HfMn2AsP (P4/nmm)

HfMn2AsP was built from ZrMn2P2 (I4/mmm) by replacing Zr by Hf, then making a 1 + 1 superlattice of P and As (100) planes (on the ordered crystal's own axes), then rearranging the As and P atoms into a pattern of space group P4/nmm.

Method
The geometry is from r2SCAN (VASP, 500 eV cutoff) under symmetry constraints. Values from PBEsol (VASP) follow a separate relaxation.

Computing times, on virtual CPUs of a shared Intel Xeon server
Method | k-points | One run
r2SCAN (VASP) | 8×8×3 | not given
r2SCAN (GPAW) | 8×8×3 | 8.9 min on 8 CPUs
PBEsol (VASP) | 8×8×3 | not given
PBEsol+DMFT (w2dynamics) | 10×10×4 | not given
One run is the wall time to compute the 10-atom cell from scratch, at fixed geometry with those k-points, plus any analysis of its bands, orbitals and charges, which differs between methods. DMFT's k-points and times are for primitive cells, which can have fewer atoms, and one run covers its bands and all the iterations of its loop.

r2SCAN tends to overstate a metal's moments. The formation energy's elemental references include antiferromagnetic fcc Mn and orthorhombic P. The density of states is a broadened average over interpolated bands, and can be 20% or more from the value at the Fermi level itself. Bulk HfMn2AsP (P4/nmm order) was computed with parallel spins. At its relaxed geometry under PBEsol, one antiparallel start ends about 125 meV per magnetic atom higher, and no other order was tried. That test may not hold for r2SCAN, which finds much larger moments.

Structure
The crystal is tetragonal (P4/nmm). Its primitive cell in POSCAR format:
HfMn2AsP
1.0
0 0 -3.7917
0 -3.7917 0
-10.0441 0 0
As P Mn Hf
2 2 4 2
Direct
0 0 0.4023
0.5 0.5 0.087
0.5 0.5 0.8483
0 0 0.6411
0 0.5 0.2447
0.5 0 0.7447
0 0.5 0.7447
0.5 0 0.2447
0 0 0.9631
0.5 0.5 0.5262

Properties
Formation energy (eV/atom): r2SCAN gives −0.535, PBEsol gives −0.639
Spin moment per atom (μB): r2SCAN gives 0.60, PBEsol gives 0.31
Volume per atom (Å³): r2SCAN gives 14.44, PBEsol gives 13.70
Density of states within 0.4 eV of E_F (states/eV per atom): r2SCAN gives 0.54, PBEsol gives 0.73

It has no band gap in r2SCAN, and the states at the Fermi level are mainly Mn d. The hybrid HSE06 in the program VASP has no result, as it failed a test of convergence. Dynamical mean-field theory (PBEsol+DMFT in w2dynamics; U = 6 eV and J = 0.76 eV on Mn d; a static U of 2 eV on As p and 2 eV on P p) describes the paramagnet at 600 K. Such results depend on U and J, and some true Mott insulators stay metals. The paramagnet is a bad metal, in which d electrons of Mn scatter too strongly to form quasiparticles, so it has no mass enhancement. It has unscreened d moments of up to 2.7 μB.

Stability
At 0 K, the machine-learned potential MACE-MPA-0 finds no imaginary vibration in a supercell of 40 atoms.